Relaxed structures from a DFT study of interstitial B in AlF3 (R-3c)

They can include metastable forms and reference structures, such as a clean host or a free molecule. Learned potentials proposed many of the starting structures, and made any amorphous part.

A periodic cell (Al38BF114, charge +1), relaxed in r2SCAN:
153
Lattice="0 0 -12.4844 7.326 9.8692 4.1615 12.21 -1.4099 -4.1615" pbc="T T T"
F 12.609 -0.012 -15.599
Al 12.137 1.36 -14.556
F 13.665 1.058 -13.598
F 11.836 2.814 -13.564
F 11.18 0.321 -13.49
F 6.252 0.391 -13.529
F 8.713 1.08 -13.511
F 16.077 5.407 -13.355
Al 4.866 0.021 -12.47
Al 9.729 -0.005 -12.472
Al 12.219 4.238 -12.502
Al 19.52 8.444 -12.476
F 10.135 1.424 -11.464
F 13.216 3.182 -11.459
F 10.752 3.873 -11.492
F 5.621 3.957 -11.536
F 12.62 5.649 -11.457
F 10.747 -1.08 -11.441
F 3.462 -0.3 -11.414
F 8.303 -0.337 -11.441
F 5.42 1.377 -11.362
F 8.232 3.172 -11.416
F 15.666 3.874 -11.417
F 15.654 7.398 -11.423
F 18.091 8.12 -11.44
F 3.522 2.862 -11.148
Al 9.734 2.829 -10.421
Al 14.625 2.818 -10.4
Al 12.193 7.061 -10.398
Al 17.089 7.056 -10.383
Al 4.989 2.672 -10.192
F 2.04 -0.001 -9.355
F 6.907 0.011 -9.351
F 11.738 -0.008 -9.391
F 13.597 1.75 -9.393
F 11.17 2.486 -9.396
F 9.311 4.25 -9.403
F 6.275 5.995 -9.361
F 11.171 5.992 -9.373
F 8.721 6.73 -9.378
F 11.757 8.502 -9.369
F 16.647 8.466 -9.358
F 8.786 1.731 -9.341
F 6.46 2.536 -9.31
F 4.503 4.197 -9.316
F 14.226 4.226 -9.35
F 16.08 5.985 -9.339
F 13.609 6.699 -9.343
F 4.005 1.633 -9.159
Al 12.162 1.397 -8.363
Al 9.72 5.665 -8.356
Al 2.425 1.39 -8.292
Al 7.386 1.376 -8.265
Al 14.639 5.634 -8.311
Al 4.89 5.657 -8.265
F 13.214 0.298 -7.378
F 8.346 0.281 -7.261
F 0.97 1.092 -7.3
F 5.904 1.057 -7.272
F 10.766 1.059 -7.276
F 2.827 2.826 -7.296
F 12.554 2.821 -7.337
F 5.901 4.554 -7.275
F 10.698 4.573 -7.327
F 15.685 4.573 -7.259
F 8.309 5.304 -7.296
F 13.209 5.259 -7.262
F 15.052 7.04 -7.272
F 10.184 7.064 -7.31
F 8.352 8.813 -7.284
F 13.206 8.791 -7.293
F 3.401 0.316 -7.205
F 7.793 2.794 -7.236
F 5.338 7.037 -7.213
Al 12.082 4.224 -6.312
Al 19.521 8.456 -6.255
Al 4.876 -0.007 -6.222
Al 9.775 -0.019 -6.218
Al 7.323 4.226 -6.229
Al 9.792 8.463 -6.245
Al 14.634 8.461 -6.242
F 13.706 1.414 -5.303
F 11.095 3.142 -5.251
F 6.313 -0.321 -5.18
F 11.199 -0.333 -5.182
F 4.439 1.403 -5.167
F 9.302 1.389 -5.189
F 6.296 3.133 -5.231
F 13.456 3.743 -5.228
F 3.83 3.865 -5.192
F 8.727 3.903 -5.171
F 11.784 5.618 -5.211
F 16.693 5.601 -5.189
F 6.912 5.659 -5.204
F 8.792 7.385 -5.225
F 13.644 7.388 -5.201
F 18.522 7.369 -5.221
F 11.216 8.101 -5.201
F 16.079 8.108 -5.213
F 6.349 8.166 -5.217
B 13.895 2.582 -4.446
Al 4.87 2.834 -4.165
Al 12.236 7.026 -4.157
Al 7.372 7.085 -4.2
Al 17.097 7.067 -4.167
Al 9.712 2.799 -4.147
F 12.897 2.469 -3.376
F 5.395 4.314 -3.261
F 13.328 5.927 -3.166
F 5.921 6.833 -3.176
F 2.87 0 -3.113
F 7.723 0.027 -3.101
F 10.655 1.688 -3.069
F 5.849 1.788 -3.09
F 8.272 2.516 -3.108
F 10.184 4.204 -3.118
F 8.352 6 -3.13
F 10.822 6.673 -3.118
F 15.682 6.798 -3.076
F 12.632 8.438 -3.101
F 7.789 8.487 -3.147
F 17.552 8.463 -3.122
F 3.427 2.541 -3.043
F 15.591 4.376 -2.933
Al 5.011 5.716 -2.198
Al 2.385 1.394 -2.117
Al 7.293 1.435 -2.071
Al 9.78 5.631 -2.089
Al 14.712 5.721 -2.01
F 4.284 4.454 -1.167
F 1.405 0.333 -1.059
F 13.682 4.56 -1.087
F 11.226 5.293 -1.065
F 6.457 5.404 -1.123
F 6.853 2.861 -1.025
F 8.8 4.553 -1.019
F 9.354 7.037 -1.045
F 14.181 7.086 -1.014
F 11.205 8.784 -1.016
F 16.085 8.784 -1.014
F 8.743 9.529 -1.04
F 3.774 1.179 -0.95
Al 7.332 4.266 -0.039
Al 9.758 8.453 -0.007
Al 14.645 8.483 0.032
Al 3.549 4.304 0.374
F 5.872 7.389 1.037
F 10.761 7.392 1.048
F 8.317 8.108 1.027
F 7.672 5.616 1.068
F 13.214 8.136 1.07
Al 7.292 7.065 2.08
F 6.878 8.462 3.124

A periodic cell (Al38BF114, charge -1), relaxed in r2SCAN:
153
Lattice="0 0 -12.4844 7.326 9.8692 4.1615 12.21 -1.4099 -4.1615" pbc="T T T"
F 12.65 0.016 -15.611
Al 12.23 1.464 -14.569
F 11.741 2.926 -13.592
F 6.31 0.34 -13.533
F 11.12 0.54 -13.527
F 8.717 1.06 -13.495
F 13.63 1.356 -13.48
Al 4.886 -0.007 -12.49
Al 9.785 0.014 -12.481
Al 12.211 4.245 -12.491
F 18.116 8.092 -11.456
F 10.793 -1.038 -11.432
F 8.353 -0.356 -11.445
F 5.299 1.408 -11.444
F 10.175 1.413 -11.417
F 8.337 3.155 -11.438
F 13.216 3.18 -11.439
F 5.901 3.884 -11.446
F 10.783 3.894 -11.437
F 15.659 3.922 -11.434
F 12.649 5.647 -11.45
F 15.673 7.406 -11.438
Al 12.225 -1.38 -10.398
Al 4.889 2.821 -10.396
Al 9.772 2.817 -10.4
Al 14.649 2.848 -10.386
Al 12.211 7.043 -10.408
Al 17.11 7.037 -10.406
F 0.239 0.002 -9.361
B 1.617 0.001 -9.362
F 6.915 -0.001 -9.365
F 8.768 1.743 -9.354
F 6.349 2.49 -9.374
F 11.2 2.478 -9.356
F 9.332 4.212 -9.366
F 14.213 4.244 -9.352
F 4.478 4.263 -9.385
F 11.194 5.948 -9.397
F 6.316 5.993 -9.365
F 16.039 5.994 -9.388
F 8.751 6.683 -9.383
F 13.628 6.713 -9.351
F 11.807 8.455 -9.392
F 16.743 8.461 -9.363
F 11.725 -0.034 -9.264
F 3.924 1.831 -9.309
F 13.635 1.776 -9.345
Al 7.332 1.407 -8.323
Al 12.206 1.404 -8.314
Al 2.418 1.502 -8.271
Al 4.881 5.644 -8.328
Al 9.763 5.614 -8.34
Al 14.648 5.648 -8.316
Al 7.339 9.843 -8.328
F 8.307 8.592 -7.533
F 10.797 9.462 -7.372
F 8.353 0.338 -7.285
F 13.235 0.353 -7.28
F 5.921 1.066 -7.27
F 7.755 2.813 -7.28
F 12.641 2.819 -7.282
F 10.782 4.539 -7.302
F 5.892 4.568 -7.288
F 15.675 4.575 -7.292
F 8.331 5.279 -7.288
F 13.218 5.307 -7.28
F 10.242 6.982 -7.321
F 15.084 7.047 -7.279
F 5.291 7.053 -7.312
F 13.247 8.798 -7.295
F 3.474 0.407 -7.19
F 10.784 1.097 -7.243
F 2.918 2.888 -7.243
F 0.983 1.28 -7.031
Al 9.742 8.367 -6.292
Al 4.889 0.005 -6.233
Al 9.78 0.001 -6.233
Al 7.319 4.215 -6.239
Al 12.213 4.223 -6.247
Al 14.659 8.458 -6.239
F 11.25 8.041 -5.259
F 6.327 -0.34 -5.198
F 11.199 -0.333 -5.181
F 4.48 1.409 -5.168
F 9.333 1.406 -5.193
F 14.252 1.417 -5.209
F 6.314 3.118 -5.216
F 11.2 3.156 -5.214
F 3.876 3.922 -5.174
F 8.759 3.876 -5.205
F 13.666 3.891 -5.231
F 11.811 5.604 -5.184
F 16.663 5.643 -5.207
F 8.747 7.102 -5.246
F 13.677 7.378 -5.188
F 18.528 7.386 -5.22
F 6.237 7.923 -5.2
F 16.097 8.127 -5.204
F 6.854 5.538 -5.137
Al 4.889 2.829 -4.159
Al 9.774 2.822 -4.164
Al 14.662 2.826 -4.169
Al 7.346 6.998 -4.159
Al 12.213 7.048 -4.17
Al 17.106 7.054 -4.171
F 10.799 1.761 -3.158
F 13.206 2.515 -3.176
F 2.869 -0.001 -3.12
F 7.749 0.005 -3.12
F 5.901 1.761 -3.111
F 3.458 2.487 -3.121
F 8.35 2.477 -3.109
F 5.318 4.226 -3.109
F 10.192 4.232 -3.119
F 15.077 4.241 -3.133
F 8.318 5.946 -3.065
F 13.226 5.987 -3.117
F 5.915 6.702 -3.084
F 10.778 6.703 -3.124
F 15.672 6.717 -3.126
F 7.766 8.446 -3.115
F 12.626 8.459 -3.119
F 17.522 8.46 -3.119
Al 2.453 1.413 -2.081
Al 7.325 1.414 -2.076
Al 4.894 5.643 -2.077
Al 9.777 5.64 -2.072
Al 14.659 5.647 -2.087
F 1.428 0.363 -1.056
F 3.892 1.076 -1.06
F 16.087 5.309 -1.051
F 6.904 2.827 -1.04
F 3.886 4.575 -1.041
F 8.78 4.561 -1.017
F 13.651 4.587 -1.04
F 6.319 5.296 -1.028
F 11.206 5.35 -1.021
F 9.351 7.05 -1.038
F 14.243 7.057 -1.046
F 11.222 8.791 -1.018
F 16.09 8.8 -1.039
F 8.755 9.514 -1.023
Al 7.334 4.228 0.005
Al 9.777 8.458 -0.001
Al 14.661 8.462 0.001
F 3.458 3.174 1.038
F 7.746 5.636 1.043
F 5.897 7.366 1.002
F 10.783 7.384 1.038
F 8.35 8.107 1.037
F 13.231 8.11 1.034
Al 7.32 7.058 2.073
F 6.842 8.5 3.02

A periodic cell (Al38BF114, atomic moments summing to 0.6 μB), relaxed in r2SCAN:
153
Lattice="0 0 -12.4844 7.326 9.8692 4.1615 12.21 -1.4099 -4.1615" pbc="T T T"
F 12.649 0.006 -15.601
Al 12.21 1.465 -14.576
F 11.782 2.896 -13.565
F 6.304 0.341 -13.537
F 11.119 0.514 -13.535
F 8.712 1.066 -13.501
F 13.628 1.194 -13.48
Al 4.89 -0.002 -12.493
Al 9.762 0.016 -12.483
Al 12.219 4.248 -12.481
F 3.468 -0.381 -11.472
F 8.338 3.152 -11.45
F 10.813 -1.03 -11.447
F 8.346 -0.353 -11.442
F 5.295 1.407 -11.441
F 10.18 1.409 -11.425
F 3.453 3.167 -11.443
F 13.23 3.172 -11.441
F 5.9 3.887 -11.442
F 10.787 3.887 -11.44
F 15.663 3.93 -11.425
F 12.651 5.647 -11.443
F 15.671 7.404 -11.442
F 18.139 8.081 -11.438
Al 12.216 -1.393 -10.379
Al 4.888 2.826 -10.405
Al 9.768 2.811 -10.407
Al 14.652 2.872 -10.371
Al 12.212 7.048 -10.404
Al 17.091 7.031 -10.406
F 0.234 0.001 -9.36
B 1.529 0.001 -9.362
F 6.904 -0.001 -9.364
F 8.757 1.743 -9.364
F 13.64 1.771 -9.36
F 6.319 2.479 -9.364
F 11.197 2.48 -9.358
F 4.461 4.236 -9.363
F 9.325 4.207 -9.377
F 11.195 5.944 -9.4
F 6.317 5.977 -9.368
F 16.035 5.989 -9.382
F 8.756 6.69 -9.366
F 11.785 8.454 -9.37
F 16.733 8.46 -9.364
F 11.76 -0.011 -9.31
F 3.879 1.788 -9.344
F 14.202 4.253 -9.341
F 13.625 6.722 -9.344
Al 9.768 5.593 -8.353
Al 7.329 1.405 -8.325
Al 12.209 1.415 -8.315
Al 4.882 5.641 -8.327
Al 14.642 5.656 -8.306
Al 2.481 1.529 -8.236
F 8.369 8.681 -7.446
F 8.342 0.337 -7.286
F 3.469 0.382 -7.251
F 13.232 0.35 -7.288
F 5.905 1.068 -7.277
F 10.783 1.083 -7.262
F 7.752 2.815 -7.29
F 12.645 2.823 -7.28
F 10.782 4.53 -7.306
F 5.894 4.57 -7.286
F 15.668 4.579 -7.281
F 8.341 5.289 -7.286
F 13.213 5.313 -7.271
F 10.262 6.97 -7.32
F 5.297 7.051 -7.307
F 15.079 7.052 -7.271
F 13.233 8.802 -7.289
F 2.937 2.901 -7.24
F 1.043 1.19 -7.116
Al 9.807 8.342 -6.324
Al 4.893 0.006 -6.231
Al 9.771 0.003 -6.24
Al 7.325 4.213 -6.247
Al 12.21 4.227 -6.243
Al 14.654 8.459 -6.236
F 6.321 -0.337 -5.198
F 11.195 -0.338 -5.189
F 4.463 1.42 -5.194
F 9.339 1.412 -5.204
F 14.24 1.417 -5.205
F 6.312 3.136 -5.214
F 11.2 3.165 -5.208
F 3.874 3.932 -5.167
F 8.762 3.883 -5.211
F 13.65 3.896 -5.21
F 6.894 5.567 -5.162
F 11.787 5.631 -5.198
F 16.667 5.639 -5.196
F 8.745 7.266 -5.244
F 13.644 7.389 -5.197
F 18.52 7.39 -5.214
F 6.237 7.947 -5.192
F 11.206 8.083 -5.219
F 16.084 8.122 -5.197
Al 4.887 2.83 -4.159
Al 9.768 2.825 -4.17
Al 14.659 2.827 -4.168
Al 12.214 7.043 -4.158
Al 17.097 7.05 -4.162
Al 7.327 6.995 -4.149
F 10.796 1.767 -3.158
F 2.867 0.002 -3.12
F 7.748 0.006 -3.121
F 5.893 1.754 -3.123
F 3.456 2.486 -3.121
F 8.342 2.48 -3.118
F 13.223 2.499 -3.141
F 5.314 4.229 -3.11
F 10.191 4.232 -3.119
F 15.076 4.236 -3.125
F 8.34 5.964 -3.097
F 13.224 5.982 -3.118
F 5.913 6.696 -3.082
F 10.78 6.707 -3.12
F 15.666 6.715 -3.121
F 7.765 8.455 -3.122
F 12.621 8.462 -3.121
F 17.52 8.46 -3.119
Al 2.448 1.418 -2.085
Al 7.319 1.415 -2.085
Al 4.886 5.639 -2.069
Al 9.779 5.638 -2.069
Al 14.659 5.645 -2.082
F 1.427 0.359 -1.056
F 16.09 5.3 -1.051
F 3.874 1.071 -1.041
F 6.897 2.826 -1.046
F 3.88 4.568 -1.039
F 8.771 4.563 -1.03
F 13.654 4.584 -1.035
F 6.316 5.296 -1.028
F 11.208 5.331 -1.026
F 9.353 7.049 -1.037
F 14.239 7.057 -1.041
F 11.205 8.804 -1.034
F 16.087 8.803 -1.039
F 8.753 9.515 -1.022
Al 7.331 4.227 -0.001
Al 9.775 8.456 0.005
Al 14.658 8.465 0.002
F 7.753 5.632 1.041
F 5.899 7.38 1.021
F 10.786 7.388 1.039
F 8.349 8.109 1.046
F 13.227 8.118 1.041
Al 7.325 7.044 2.073
F 6.877 8.471 3.069
Al 7.332 9.854 4.138

A periodic cell (Al38BF114, charge +2, atomic moments summing to 0.6 μB), relaxed in r2SCAN:
153
Lattice="0 0 -12.4844 7.326 9.8692 4.1615 12.21 -1.4099 -4.1615" pbc="T T T"
F 12.63 0.033 -15.616
Al 12.138 1.341 -14.506
F 13.655 1.05 -13.571
F 11.841 2.816 -13.562
F 11.17 0.304 -13.48
F 6.26 0.401 -13.519
F 8.724 1.09 -13.502
F 16.069 5.365 -13.425
Al 4.866 0.012 -12.476
Al 9.717 -0.008 -12.452
Al 12.209 4.248 -12.494
F 10.139 1.43 -11.455
F 13.208 3.183 -11.456
F 10.741 3.879 -11.494
F 12.62 5.655 -11.457
F 10.729 -1.077 -11.412
F 3.454 -0.285 -11.418
F 8.29 -0.321 -11.428
F 5.365 1.421 -11.38
F 8.225 3.192 -11.424
F 15.661 3.869 -11.44
F 15.654 7.413 -11.431
F 18.1 8.146 -11.443
F 3.444 2.915 -11.205
Al 9.735 2.833 -10.412
Al 14.622 2.824 -10.401
Al 12.187 7.067 -10.406
Al 17.091 7.074 -10.394
Al 4.911 2.619 -10.155
F 8.762 1.745 -9.353
F 13.601 1.761 -9.373
F 11.171 2.491 -9.375
F 4.461 4.189 -9.362
F 14.223 4.241 -9.362
F 9.307 4.255 -9.405
F 6.266 5.986 -9.384
F 11.171 5.994 -9.375
F 16.078 5.998 -9.359
F 8.717 6.725 -9.397
F 11.743 8.504 -9.372
F 2.007 -0.016 -9.337
F 6.89 0.016 -9.347
F 11.753 -0.018 -9.349
F 6.412 2.538 -9.327
F 13.6 6.718 -9.346
F 16.643 8.47 -9.349
F 3.932 1.598 -9.179
Al 9.718 5.671 -8.363
Al 2.386 1.365 -8.256
Al 7.372 1.386 -8.267
Al 12.171 1.405 -8.347
Al 4.884 5.665 -8.274
Al 14.638 5.659 -8.338
F 8.341 0.303 -7.258
F 13.239 0.342 -7.317
F 0.936 1.099 -7.274
F 5.881 1.082 -7.282
F 10.774 1.072 -7.268
F 2.814 2.817 -7.289
F 7.782 2.811 -7.257
F 12.593 2.825 -7.29
F 5.893 4.558 -7.296
F 10.699 4.575 -7.323
F 15.674 4.593 -7.288
F 8.306 5.319 -7.306
F 13.223 5.265 -7.257
F 10.18 7.073 -7.322
F 15.047 7.056 -7.284
F 8.351 8.835 -7.293
F 13.196 8.809 -7.282
F 3.386 0.308 -7.194
F 5.322 7.058 -7.248
Al 12.092 4.251 -6.326
Al 9.783 8.469 -6.253
Al 4.877 -0.005 -6.225
Al 9.773 -0.011 -6.22
Al 7.328 4.237 -6.244
Al 19.505 8.447 -6.234
Al 14.63 8.467 -6.24
F 6.314 -0.304 -5.185
F 11.21 -0.324 -5.193
F 4.443 1.405 -5.171
F 9.337 1.407 -5.184
F 13.859 1.461 -5.206
F 6.309 3.147 -5.237
F 11.188 3.147 -5.221
F 13.583 3.774 -5.182
F 3.835 3.871 -5.2
F 8.757 3.902 -5.198
F 11.814 5.611 -5.204
F 16.681 5.577 -5.177
F 6.907 5.66 -5.213
F 8.791 7.38 -5.238
F 13.647 7.385 -5.208
F 18.513 7.352 -5.209
F 11.216 8.107 -5.222
F 16.072 8.104 -5.212
F 6.345 8.166 -5.231
B 13.864 2.616 -4.442
Al 12.2 -1.409 -4.162
Al 4.885 2.837 -4.184
Al 9.74 2.817 -4.156
Al 7.37 7.092 -4.213
Al 12.236 7.054 -4.169
Al 17.084 7.072 -4.161
F 13.09 2.542 -3.28
F 10.214 4.229 -3.15
F 5.372 4.31 -3.246
F 13.293 5.955 -3.152
F 5.919 6.836 -3.177
F 2.903 -0.032 -3.142
F 7.738 0.039 -3.097
F 10.755 1.74 -3.096
F 5.881 1.807 -3.101
F 3.448 2.521 -3.055
F 8.321 2.518 -3.091
F 8.351 5.999 -3.146
F 10.816 6.709 -3.143
F 15.667 6.78 -3.08
F 7.776 8.49 -3.146
F 12.641 8.462 -3.12
F 17.538 8.465 -3.119
F 15.396 4.355 -3.011
Al 2.443 1.339 -2.157
Al 4.981 5.727 -2.231
Al 7.309 1.439 -2.07
Al 9.802 5.65 -2.129
Al 14.664 5.754 -2.001
F 4.096 4.479 -1.217
F 1.427 0.366 -1.061
F 8.823 4.552 -1.075
F 13.665 4.578 -1.078
F 6.386 5.349 -1.122
F 11.226 5.3 -1.078
F 9.346 7.026 -1.067
F 3.8 1.172 -0.973
F 6.854 2.866 -1.013
F 14.172 7.107 -1.001
F 11.213 8.767 -1.034
F 16.083 8.801 -1.013
F 8.745 9.523 -1.04
Al 7.405 4.28 -0.093
Al 9.763 8.428 -0.032
Al 14.642 8.507 0.037
Al 3.826 4.373 0.449
F 5.534 4.027 0.916
F 7.655 5.621 1.029
F 5.855 7.381 1.039
F 10.757 7.376 1.033
F 8.319 8.103 1.011
F 13.208 8.155 1.074
Al 7.291 7.073 2.071
F 6.89 8.475 3.113

A periodic cell (Al16BF48, charge +3), relaxed in r2SCAN:
65
Lattice="-4.884 -8.4593 0 -9.768 0 0 -4.884 -2.8198 -8.323" pbc="T T T"
Al -17.075 -7.079 -8.297
Al -12.145 -6.989 -8.206
Al -14.564 -2.913 -8.198
Al -9.657 -2.88 -8.249
F -11.109 -8.209 -7.407
F -15.963 -8.148 -7.355
F -11.188 -3.061 -7.361
F -14.14 -9.899 -7.255
F -8.667 -7.507 -7.255
F -11.581 -5.576 -7.298
F -13.585 -4.031 -7.265
F -8.748 -3.999 -7.286
F -6.297 -3.21 -7.292
F -9.28 -9.976 -7.214
F -6.87 -5.685 -7.241
F -13.514 -7.287 -7.048
Al -9.746 -8.529 -6.262
Al -12.093 -4.204 -6.297
Al -14.606 -8.46 -6.226
Al -7.34 -4.276 -6.236
F -10.348 -7.022 -5.472
F -15.679 -9.536 -5.24
F -10.805 -9.495 -5.199
F -15.131 -6.983 -5.202
F -13.041 -5.381 -5.234
F -5.923 -4.538 -5.158
F -10.698 -4.439 -5.18
F -12.658 -2.891 -5.239
F -7.752 -2.846 -5.245
F -13.291 -8.817 -5.063
F -8.326 -8.841 -5.12
F -8.352 -5.358 -5.147
Al -9.913 -5.774 -4.359
Al -14.522 -5.528 -4.401
Al -12.168 -1.541 -4.224
Al -7.313 -1.472 -4.169
F -9.174 -7.183 -3.414
F -11.454 -6.08 -3.302
F -11.081 -2.574 -3.176
F -6.199 -2.466 -3.176
F -4.47 -4.341 -3.136
F -8.685 -2.01 -3.113
F -11.899 -8.493 -3.038
F -6.319 -8.5 -3.016
F -14.421 -6.819 -2.962
F -3.703 -1.794 -3.048
F -9.286 -4.932 -2.797
F -6.89 -6.323 -2.746
B -5.937 -7.317 -2.434
Al -4.852 -2.831 -2.069
Al -12.079 -7.107 -1.981
Al -9.76 -2.798 -1.972
Al -8.695 -6.509 -1.917
F -10.453 -7.12 -1.171
F -8.314 -8.028 -1.086
F -5.771 -7.38 -1.054
F -12.598 -5.687 -1.093
F -10.786 -3.894 -1.051
F -5.952 -3.891 -1.102
F -5.263 -1.329 -1.085
F -13.135 -8.116 -0.974
F -3.482 -3.224 -0.995
F -10.149 -1.357 -1.04
F -8.363 -3.167 -0.938
F -8.008 -5.569 -0.721

A periodic cell (Al16BF48, charge +3), relaxed in HSE06:
65
Lattice="-4.884 -8.4593 0 -9.768 0 0 -4.884 -2.8198 -8.323" pbc="T T T"
Al -9.793 -2.847 -8.312
F -9.34 -9.856 -7.38
F -16.052 -8.126 -7.42
F -8.697 -7.43 -7.35
F -14.156 -9.945 -7.296
F -11.184 -8.056 -7.297
F -11.836 -5.595 -7.316
F -6.876 -5.557 -7.339
F -8.868 -4.007 -7.27
F -11.237 -3.081 -7.3
F -6.367 -3.031 -7.349
F -13.668 -7.372 -7.214
F -13.721 -3.888 -7.167
Al -14.651 -8.558 -6.352
Al -7.35 -4.095 -6.45
Al -9.766 -8.482 -6.303
Al -12.175 -4.193 -6.293
F -10.847 -9.535 -5.309
F -15.702 -9.448 -5.252
F -10.625 -4.6 -5.295
F -8.372 -8.851 -5.247
F -13.309 -8.776 -5.176
F -10.087 -7.031 -5.226
F -15.689 -6.894 -5.197
F -5.964 -4.625 -5.189
F -7.804 -2.897 -5.248
F -7.943 -5.566 -5.097
F -13.037 -5.295 -5.077
F -12.565 -2.873 -5.141
B -6.486 -5.798 -4.646
Al -7.346 -9.839 -4.172
Al -9.732 -5.668 -4.178
Al -7.337 -1.442 -4.231
Al -13.032 -5.333 -3.368
F -6.486 -5.828 -3.272
F -11.658 -8.526 -3.153
F -6.959 -8.381 -3.167
F -11.338 -5.924 -3.247
F -9.342 -4.253 -3.197
F -6.299 -2.516 -3.217
F -13.563 -6.938 -3.097
F -4.403 -4.152 -3.08
F -11.181 -2.434 -3.148
F -8.715 -1.756 -3.128
F -3.878 -1.714 -3.098
F -8.852 -6.711 -3.031
Al -9.757 -2.803 -2.112
Al -4.948 -2.716 -2.057
Al -12.167 -7.375 -1.973
Al -7.398 -7.129 -1.986
F -12.686 -5.599 -1.402
F -5.839 -7.401 -1.155
F -10.844 -3.904 -1.153
F -5.935 -3.85 -1.085
F -8.392 -3.225 -1.052
F -5.429 -1.345 -1.055
F -8.331 -8.233 -0.989
F -10.728 -7.313 -1.034
F -7.725 -5.69 -1.011
F -3.495 -3.12 -1.031
F -10.192 -1.432 -1.019
F -13.141 -8.302 -0.943
Al -7.342 -4.218 -0.003
Al -2.435 -4.167 -0.037
Al -9.771 -0.022 -0.006

A periodic cell (Al16BF48, charge +2, net moment 1 μB), relaxed in HSE06:
65
Lattice="-4.884 -8.4593 0 -9.768 0 0 -4.884 -2.8198 -8.323" pbc="T T T"
Al -7.344 -7.044 -8.32
Al -4.948 -2.849 -8.307
F -11.749 -5.537 -7.473
F -16.032 -8.13 -7.355
F -14.122 -9.901 -7.303
F -9.434 -9.875 -7.322
F -11.196 -8.046 -7.32
F -8.734 -7.42 -7.27
F -6.908 -5.634 -7.276
F -8.859 -3.945 -7.305
F -6.387 -3.168 -7.291
F -11.221 -3.006 -7.347
F -13.624 -7.377 -7.245
F -13.714 -3.897 -7.211
Al -12.144 -4.16 -6.403
Al -14.631 -8.529 -6.321
Al -9.805 -8.461 -6.271
Al -7.434 -4.211 -6.325
F -12.996 -5.43 -5.391
F -15.694 -9.503 -5.27
F -10.867 -9.487 -5.252
F -10.725 -4.548 -5.319
F -8.393 -8.854 -5.239
F -15.439 -6.98 -5.226
F -10.222 -7.039 -5.193
F -8.309 -5.322 -5.223
F -5.954 -4.672 -5.182
F -12.607 -2.894 -5.184
F -7.767 -2.837 -5.225
F -13.31 -8.737 -5.124
B -5.692 -5.833 -4.46
Al -9.754 -5.617 -4.252
Al -7.348 -9.859 -4.201
Al -7.335 -1.425 -4.166
Al -13.277 -5.514 -3.731
F -11.554 -5.871 -3.268
F -6.485 -5.909 -3.317
F -6.947 -8.386 -3.213
F -9.47 -4.263 -3.155
F -6.237 -2.512 -3.208
F -11.201 -2.42 -3.152
F -11.731 -8.492 -3.061
F -8.882 -6.685 -3.087
F -8.724 -1.792 -3.108
F -3.857 -1.685 -3.091
F -4.121 -4.111 -3.038
F -13.654 -6.968 -2.91
Al -7.407 -7.107 -2.073
Al -9.807 -2.819 -2.097
Al -4.879 -2.723 -2.045
Al -12.189 -7.256 -1.874
F -5.907 -3.9 -1.165
F -5.895 -7.42 -1.133
F -10.661 -7.29 -1.069
F -12.639 -5.696 -1.06
F -7.722 -5.673 -1.074
F -10.865 -3.884 -1.099
F -8.397 -3.233 -1.079
F -5.394 -1.339 -1.065
F -8.316 -8.205 -1.046
F -10.206 -1.425 -1.033
F -13.154 -8.27 -0.877
F -3.507 -3.104 -0.945
Al -7.321 -4.215 -0.057
Al -9.745 -8.449 -0.019

A periodic cell (Al16BF48, charge +1), relaxed in HSE06:
65
Lattice="-4.884 -8.4593 0 -9.768 0 0 -4.884 -2.8198 -8.323" pbc="T T T"
Al -4.924 -2.843 -8.312
F -11.715 -5.534 -7.49
F -16.034 -8.149 -7.394
F -14.143 -9.864 -7.272
F -9.435 -9.875 -7.308
F -11.194 -8.054 -7.337
F -8.741 -7.427 -7.269
F -6.93 -5.644 -7.291
F -8.838 -3.918 -7.305
F -6.372 -3.189 -7.303
F -11.204 -3.018 -7.348
F -13.619 -7.354 -7.237
F -13.692 -3.908 -7.208
Al -12.12 -4.167 -6.38
Al -14.668 -8.462 -6.283
Al -9.809 -8.454 -6.269
Al -7.435 -4.234 -6.299
F -12.839 -5.446 -5.362
F -15.702 -9.514 -5.268
F -10.874 -9.487 -5.264
F -15.574 -7.016 -5.312
F -10.687 -4.485 -5.306
F -8.401 -8.839 -5.23
F -10.257 -7.039 -5.219
F -8.401 -5.327 -5.237
F -6.065 -4.686 -5.211
F -12.617 -2.863 -5.207
F -7.782 -2.815 -5.234
F -13.322 -8.719 -5.101
B -5.652 -5.859 -4.451
Al -7.348 -9.862 -4.204
Al -9.828 -5.632 -4.212
Al -7.327 -1.426 -4.163
Al -13.553 -5.569 -3.803
F -6.658 -5.969 -3.399
F -6.946 -8.421 -3.191
F -11.508 -5.933 -3.249
F -6.208 -2.534 -3.228
F -11.19 -2.42 -3.158
F -8.949 -6.729 -3.072
F -9.457 -4.271 -3.129
F -8.709 -1.802 -3.105
F -3.856 -1.665 -3.096
F -11.689 -8.539 -3.04
F -3.937 -4.076 -2.971
F -13.59 -7.034 -2.865
Al -7.402 -7.08 -2.113
Al -9.802 -2.823 -2.102
Al -4.845 -2.741 -2.058
Al -12.137 -7.217 -1.904
F -5.896 -3.907 -1.181
F -5.884 -7.408 -1.14
F -10.637 -7.28 -1.051
F -7.726 -5.657 -1.08
F -10.865 -3.86 -1.098
F -8.39 -3.221 -1.073
F -10.172 -1.411 -1.05
F -5.355 -1.336 -1.071
F -8.294 -8.163 -1.031
F -12.63 -5.684 -1.038
F -3.517 -3.068 -0.894
F -13.105 -8.234 -0.847
Al -7.316 -4.209 -0.061
Al -9.725 -8.426 -0.009
Al -2.465 -4.227 -0.004
